Crystal record: Au4InSb3 (Cmmm)

The starting structure is a calculated one from the Alexandria database (agm006042330).

Method
Structure relaxed by r2SCAN in the program VASP. Relaxed separately: PBEsol (VASP), the machine-learned potential MACE-MPA-0 and BEEF-vdW (VASP).

Computing times, on virtual CPUs of a shared Intel Xeon server
Method | k-points | One run
r2SCAN (VASP) | 5×5×9 | not given
r2SCAN (GPAW) | 5×5×9 | 3.5 min on 8 CPUs
PBEsol (VASP) | 5×5×9 | not given
BEEF-vdW (VASP) | 5×5×9 | not given
SCAN (VASP) | 5×5×9 | not given
MACE-MPA-0 | n/a | under 1 s on 1 CPU
One run is the wall time to compute the 8-atom cell from scratch, at fixed geometry with those k-points, plus any analysis of its bands, orbitals and charges, which differs between methods.

BEEF-vdW is a GGA with nonlocal correlation for dispersion forces, fitted with surface chemistry in mind. The density of states is a broadened average over interpolated bands, and can be 20% or more from the value at the Fermi level itself. The k-mesh alone can make changes of about 3% in the density of states, so its trend here is hardly resolved.

Structure
data_Au4InSb3
_symmetry_space_group_name_H-M 'Cmmm'
_symmetry_Int_Tables_number 65
_cell_length_a 8.078
_cell_length_b 11.353
_cell_length_c 4.018
_cell_angle_alpha 90
_cell_angle_beta 90
_cell_angle_gamma 90
loop_
_atom_site_label
_atom_site_fract_x
_atom_site_fract_y
_atom_site_fract_z
In1 0 0.5 0.5
Sb1 0 0 0.5
Sb2 0.25 0.25 0
Au1 0.249 0 0
Au2 0 0.2491 0.5

Stability
At 0 K, PBEsol finds no imaginary vibration at the zone centre.

Properties
Formation energy (eV/atom): r2SCAN gives −0.076, PBEsol gives −0.075, MACE-MPA-0 gives −0.081, BEEF-vdW gives −0.041
Volume per atom (Å³): r2SCAN gives 23.03, PBEsol gives 22.46, MACE-MPA-0 gives 23.88, BEEF-vdW gives 24.70
Bulk modulus (GPa): MACE-MPA-0 gives 67
Density of states at E_F (states/eV per atom): r2SCAN gives 0.45, PBEsol gives 0.45, BEEF-vdW gives 0.51
Highest phonon at Γ (cm⁻¹): PBEsol gives 139, MACE-MPA-0 gives 114

It has no band gap in r2SCAN, and the states at the Fermi level are mainly Sb p and Au d.